Relaxed structures: MgZnSSe

Films of MgZnSSe with (11-20) faces were cut to different thicknesses. Each has the bulk's composition, and bare surfaces. Indices refer to the conventional cell of the ordered crystal (R3m). The in-plane lattice was held at the bulk's, and all atoms relaxed.

MgZnSSe (R3m), relaxed in PBEsol (VASP):
{"group": "R3m", "cell": {"a": 3.984, "c": 39.272}, "sites": [["Mg", "3a", 0, 0, 0.0037], ["Mg", "3a", 0, 0, 0.4965], ["S", "3a", 0, 0, 0.0661], ["S", "3a", 0, 0, 0.8095], ["Se", "3a", 0, 0, 0.3118], ["Se", "3a", 0, 0, 0.5621], ["Zn", "3a", 0, 0, 0.2499], ["Zn", "3a", 0, 0, 0.7503]]}

The (11-20) surface of MgZnSSe (R3m), 4.0 Å film, relaxed in PBEsol (VASP):
16
Lattice="13.2913 0 0 -1.1943 6.7967 0 0 0 14.9922" pbc="T T F"
Se 0.787 1.742 6.21
S 6.822 4.433 6.298
Se 4.449 0.342 6.412
S 10.284 3.007 6.649
Zn 8.864 4.692 7.144
Zn 2.892 2.04 7.204
Mg 12.525 3.336 7.337
Mg 5.984 2.498 7.465
Mg 5.386 5.897 7.527
Mg 11.927 6.734 7.656
Zn 9.461 1.293 7.848
Zn 2.295 5.438 7.788
S 9.687 6.405 8.343
Se 3.852 3.74 8.58
S 7.419 1.035 8.695
Se 0.19 5.14 8.782

The (11-20) surface of MgZnSSe (R3m), 6.0 Å film, relaxed in PBEsol (VASP):
24
Lattice="13.2913 0 0 -1.1943 6.7967 0 0 0 16.9843" pbc="T T F"
Se 0.609 1.234 6.22
Se 3.037 6.372 6.333
S 6.792 4.717 6.421
S 10.179 3.054 6.518
Mg 12.545 3.267 6.734
Mg 5.493 6.67 6.795
Zn 2.87 1.443 6.893
Zn 8.949 4.886 7.001
Mg -0.021 0.179 8.492
S 7.428 1.412 8.492
Zn 9.741 1.884 8.492
Se 3.662 3.081 8.492
Mg 6.22 3.541 8.492
Se 0.149 4.825 8.492
Zn 2.578 5.317 8.492
S 9.639 6.531 8.492
Zn 8.949 4.886 9.983
Zn 2.87 1.443 10.091
Mg 12.545 3.267 10.25
Mg 5.493 6.67 10.19
S 10.179 3.054 10.466
S 6.792 4.717 10.563
Se 3.037 6.372 10.652
Se 0.609 1.234 10.764

The (11-20) surface of MgZnSSe (R3m), 8.0 Å film, relaxed in PBEsol (VASP):
32
Lattice="13.2913 0 0 -1.1943 6.7967 0 0 0 18.9765" pbc="T T F"
Se 0.631 1.259 6.103
Se 3.023 6.382 6.314
S 6.815 4.723 6.367
S 10.153 3.046 6.579
Mg 12.519 3.188 6.848
Zn 2.845 1.429 6.943
Mg 5.452 6.578 6.959
Zn 8.925 4.874 7.108
Mg 13.246 0.107 8.268
Mg 6.215 3.459 8.325
Zn 2.499 5.234 8.372
Zn 9.702 1.809 8.463
Se 3.666 3.059 8.51
S 9.635 6.502 8.55
S 7.403 1.349 8.612
Se 0.095 4.775 8.575
Se 0.692 1.376 10.401
S 10.232 3.104 10.427
S 6.806 4.747 10.364
Zn 9.105 5.208 10.514
Se 3.069 6.457 10.467
Zn 3.096 1.835 10.604
Mg 6.813 0.06 10.651
Mg 12.649 3.506 10.708
Zn 9.522 1.476 11.868
Mg 6.049 3.179 12.017
Zn 2.248 4.827 12.034
Mg 11.922 6.587 12.128
S 9.556 6.444 12.398
S 7.412 1.324 12.609
Se 3.62 2.984 12.663
Se 0.033 4.657 12.874

The (11-20) surface of MgZnSSe (R3m), 10.0 Å film, relaxed in PBEsol (VASP):
40
Lattice="13.2913 0 0 -1.1943 6.7967 0 0 0 20.9686" pbc="T T F"
Se 0.605 1.195 6.112
Se 3.018 6.353 6.307
S 6.798 4.686 6.428
S 10.147 3.018 6.602
Mg 12.517 3.171 6.74
Zn 2.829 1.395 6.915
Mg 5.453 6.587 6.88
Zn 8.918 4.842 7.128
Mg 13.226 0.101 8.323
Mg 6.196 3.469 8.429
Se 0.106 4.775 8.427
Zn 2.513 5.223 8.395
S 7.411 1.362 8.516
Zn 9.708 1.806 8.519
Se 3.644 3.036 8.475
S 9.616 6.479 8.581
Mg 6.82 0.076 10.484
Se 0.624 1.318 10.484
Zn 3.031 1.766 10.484
S 10.198 3.056 10.484
Mg 12.62 3.507 10.484
S 6.787 4.717 10.484
Zn 9.091 5.17 10.484
Se 3.076 6.427 10.484
S 9.616 6.479 12.388
S 7.411 1.362 12.453
Zn 9.708 1.806 12.45
Se 3.644 3.036 12.493
Mg 6.196 3.469 12.539
Se 0.106 4.775 12.541
Mg 13.226 0.101 12.645
Zn 2.513 5.223 12.574
Zn 8.918 4.842 13.84
Zn 2.829 1.395 14.053
Mg 5.453 6.587 14.088
Mg 12.517 3.171 14.229
S 10.147 3.018 14.366
S 6.798 4.686 14.541
Se 3.018 6.353 14.661
Se 0.605 1.195 14.857
